Relaxed structures: HfVO4

In HfVO4, the spins of the V atoms were started parallel, alternating in sign from one plane of V to the next, or absent. Indices refer to the conventional cell of the ordered crystal (P21). The atoms, the lattice and the sizes of the moments relaxed in each state.

HfVO4 (P21), spins ferromagnetic, relaxed in PBE (Quantum ESPRESSO):
{"group": "P2_1", "cell": {"a": 4.943, "b": 5.047, "c": 5.113, "beta": 99.64}, "sites": [["Hf", "2a", 0.2832, 0.4633, 0.4579], ["O", "2a", 0.0566, 0.3263, 0.0775], ["O", "2a", 0.0905, 0.1446, 0.5995], ["O", "2a", 0.4388, 0.768, 0.2175], ["O", "2a", 0.4532, 0.7462, 0.7428], ["V", "2a", 0.2669, 0.0516, 0.9587]]}

HfVO4 (P21), spins alternating (010) planes, relaxed in PBE (Quantum ESPRESSO):
{"group": "P2_1", "cell": {"a": 4.95, "b": 5.039, "c": 5.132, "beta": 99.55}, "sites": [["Hf", "2a", 0.2834, 0.9639, 0.9585], ["O", "2a", 0.0591, 0.8174, 0.5851], ["O", "2a", 0.0904, 0.6474, 0.1032], ["O", "2a", 0.4397, 0.2673, 0.7159], ["O", "2a", 0.4522, 0.2481, 0.2405], ["V", "2a", 0.2688, 0.5559, 0.4583]]}

HfVO4 (P21), no spin, relaxed in PBE (Quantum ESPRESSO):
{"group": "P2_1", "cell": {"a": 4.945, "b": 5.048, "c": 5.085, "beta": 99.8}, "sites": [["Hf", "2a", 0.2853, 0.4646, 0.459], ["O", "2a", 0.0542, 0.3293, 0.0688], ["O", "2a", 0.0937, 0.1385, 0.5964], ["O", "2a", 0.4365, 0.7709, 0.2201], ["O", "2a", 0.4548, 0.7459, 0.7446], ["V", "2a", 0.2607, 0.0508, 0.9589]]}
